Relaxed structures: TaNbN2

In TaNbN2, every N atom was replaced by C or P. Each began in the structure of TaNbN2, and the atoms and the lattice relaxed within its symmetry.

TaNbN2 (Cm), unstable to distortion according to a learned potential, relaxed in PBE (VASP):
{"group": "Cm", "cell": {"a": 13.675, "b": 3.101, "c": 6.275, "beta": 101.95}, "sites": [["N", "2a", 0.0109, 0, 0.495], ["N", "2a", 0.1535, 0.5, 0.8173], ["N", "2a", 0.1717, 0.5, 0.3388], ["N", "2a", 0.3311, 0, 0.6839], ["N", "2a", 0.3397, 0, 0.181], ["N", "2a", 0.4947, 0.5, 0.9882], ["Nb", "2a", 0.1706, 0, 0.0755], ["Nb", "2a", 0.32, 0.5, 0.9312], ["Nb", "2a", 0.3417, 0.5, 0.4314], ["Ta", "2a", 0.0028, 0.5, 0.2434], ["Ta", "2a", 0.1748, 0, 0.5867], ["Ta", "2a", 0.4885, 0, 0.7276]]}

TaNbP2 (Cm), relaxed in PBE (VASP):
{"group": "Cm", "cell": {"a": 17.587, "b": 3.43, "c": 6.561, "beta": 104.07}, "sites": [["Nb", "2a", 0.1627, 0, 0.0171], ["Nb", "2a", 0.3006, 0.5, 0.9578], ["Nb", "2a", 0.3648, 0.5, 0.5088], ["P", "2a", 0.0084, 0, 0.4676], ["P", "2a", 0.0255, 0, 0.0221], ["P", "2a", 0.1295, 0.5, 0.2882], ["P", "2a", 0.1571, 0.5, 0.7299], ["P", "2a", 0.2973, 0, 0.2432], ["P", "2a", 0.3716, 0, 0.7967], ["Ta", "2a", 0.0064, 0.5, 0.7352], ["Ta", "2a", 0.222, 0, 0.5377], ["Ta", "2a", 0.4541, 0, 0.1956]]}

TaNbC2 (Cm), held on the lattice of TaNbN2, relaxed in PBE (VASP):
{"group": "Cm", "cell": {"a": 13.671, "b": 3.101, "c": 6.276, "beta": 101.94}, "sites": [["C", "2a", 0.1651, 0.5, 0.8325], ["C", "2a", 0.1662, 0.5, 0.3331], ["C", "2a", 0.335, 0, 0.6657], ["C", "2a", 0.3353, 0, 0.1696], ["C", "2a", 0.499, 0.5, 0.4994], ["C", "2a", 0.4994, 0.5, 0.9998], ["Nb", "2a", 0.1678, 0, 0.5854], ["Nb", "2a", 0.1683, 0, 0.0825], ["Nb", "2a", 0.3304, 0.5, 0.9156], ["Ta", "2a", 0.001, 0.5, 0.7512], ["Ta", "2a", 0.0014, 0.5, 0.25], ["Ta", "2a", 0.3311, 0.5, 0.4153]]}
